Relaxed structures: SnSb2Se2Te2

In SnSb2Se2Te2, every Sb atom was replaced by Sc, In or Bi. Each began in the structure of SnSb2Se2Te2, and the atoms and the lattice relaxed within its symmetry.

SnSb2Se2Te2 (Imm2), unstable to distortion according to a learned potential, relaxed in PBEsol (GPAW):
{"group": "Imm2", "cell": {"a": 5.883, "b": 5.979, "c": 11.852}, "sites": [["Sb", "2a", 0, 0, 0.4763], ["Sb", "2b", 0, 0.5, 0.7455], ["Se", "2a", 0, 0, 0.2555], ["Se", "2b", 0, 0.5, 0.5124], ["Sn", "2a", 0, 0, 0.9925], ["Te", "2a", 0, 0, 0.7493], ["Te", "2b", 0, 0.5, 0.0185]]}

SnSc2Se2Te2 (Imm2), unstable to distortion according to a learned potential, relaxed in PBEsol (GPAW):
{"group": "Imm2", "cell": {"a": 5.707, "b": 5.845, "c": 11.419}, "sites": [["Sc", "2a", 0, 0, 0.4888], ["Sc", "2b", 0, 0.5, 0.7428], ["Se", "2a", 0, 0, 0.262], ["Se", "2b", 0, 0.5, 0.5094], ["Sn", "2a", 0, 0, 0.0101], ["Te", "2a", 0, 0, 0.7397], ["Te", "2b", 0, 0.5, 0.9971]]}

SnIn2Se2Te2 (Imm2), unstable to distortion according to a learned potential, relaxed in PBEsol (GPAW):
{"group": "Imm2", "cell": {"a": 5.802, "b": 5.978, "c": 11.357}, "sites": [["In", "2a", 0, 0, 0.486], ["In", "2b", 0, 0.5, 0.7455], ["Se", "2a", 0, 0, 0.2504], ["Se", "2b", 0, 0.5, 0.5062], ["Sn", "2a", 0, 0, 0.0069], ["Te", "2a", 0, 0, 0.746], ["Te", "2b", 0, 0.5, 0.0089]]}

SnBi2Se2Te2 (Imm2), unstable to distortion according to a learned potential, relaxed in PBEsol (GPAW):
{"group": "Imm2", "cell": {"a": 5.986, "b": 6.085, "c": 12.011}, "sites": [["Bi", "2a", 0, 0, 0.4765], ["Bi", "2b", 0, 0.5, 0.7458], ["Se", "2a", 0, 0, 0.2499], ["Se", "2b", 0, 0.5, 0.5085], ["Sn", "2a", 0, 0, 0.9953], ["Te", "2a", 0, 0, 0.7526], ["Te", "2b", 0, 0.5, 0.0214]]}
